Relaxed structures: Ti3SnSe8

In a sheet of Ti3SnSe8, every Ti atom was replaced by Ta or Pt. Each began in the structure of Ti3SnSe8, and the atoms and the in-plane lattice relaxed within its symmetry.

A sheet of Ta3SnSe8, unstable to distortion according to a learned potential, relaxed in PBEsol (VASP):
12
Lattice="3.6644 6.347 0 -7.3289 0 0 0 0 16.1887" pbc="T T F"
Se -5.607 1.121 6.54
Se -1.722 1.121 6.54
Se 0 4.104 6.54
Se -3.664 4.231 6.533
Sn -3.664 0 8.094
Ta 0 0 8.094
Ta -1.832 3.173 8.094
Ta 1.832 3.173 8.094
Se -3.664 2.243 9.648
Se -1.942 5.225 9.648
Se 1.942 5.225 9.648
Se 0 2.116 9.656

A sheet of SnPt3Se8, relaxed in PBEsol (VASP):
12
Lattice="3.7256 6.453 0 -7.4512 0 0 0 0 16.1389" pbc="T T F"
Se -5.716 1.149 6.675
Se -1.735 1.149 6.675
Se 0 4.154 6.675
Se -3.726 4.302 6.783
Sn -3.726 0 8.069
Pt 0 0 8.069
Pt -1.863 3.226 8.069
Pt 1.863 3.226 8.069
Se 0 2.151 9.355
Se -3.726 2.299 9.463
Se -1.991 5.304 9.463
Se 1.991 5.304 9.463

A sheet of Ta3SnSe8, held on the lattice of Ti3SnSe8, relaxed in PBEsol (VASP):
12
Lattice="3.5896 6.2174 0 -7.1792 0 0 0 0 16.0981" pbc="T T F"
Se -5.481 1.092 6.459
Se -1.699 1.092 6.459
Se 0 4.034 6.459
Se -3.59 4.145 6.46
Sn -3.59 0 8.049
Ta 0 0 8.049
Ta -1.795 3.109 8.049
Ta 1.795 3.109 8.049
Se 0 2.072 9.638
Se -3.59 2.183 9.639
Se -1.891 5.126 9.639
Se 1.891 5.126 9.639
